Relaxed structures: Mo2WO9

Hydrostatic pressure was applied to Mo2WO9. The atoms and the lattice relaxed at each pressure.

Mo2WO9 (P-3m1), at 2.5 GPa, relaxed in PBEsol:
{"group": "P-3m1", "cell": {"a": 5.345, "c": 6.543}, "sites": [["Mo", "2d", "1/3", "2/3", 0.3339], ["O", "3f", 0, 0.5, 0.5], ["O", "6i", 0.1669, 0.3339, 0.1672], ["W", "1a", 0, 0, 0]]}

Mo2WO9 (P-3m1), at 5 GPa, relaxed in PBEsol:
{"group": "P-3m1", "cell": {"a": 5.326, "c": 6.522}, "sites": [["Mo", "2d", "1/3", "2/3", 0.3339], ["O", "3f", 0, 0.5, 0.5], ["O", "6i", 0.167, 0.3339, 0.1672], ["W", "1a", 0, 0, 0]]}

Mo2WO9 (P-3m1), at 7.5 GPa, relaxed in PBEsol:
{"group": "P-3m1", "cell": {"a": 5.309, "c": 6.501}, "sites": [["Mo", "2d", "1/3", "2/3", 0.334], ["O", "3f", 0, 0.5, 0.5], ["O", "6i", 0.167, 0.334, 0.1673], ["W", "1a", 0, 0, 0]]}
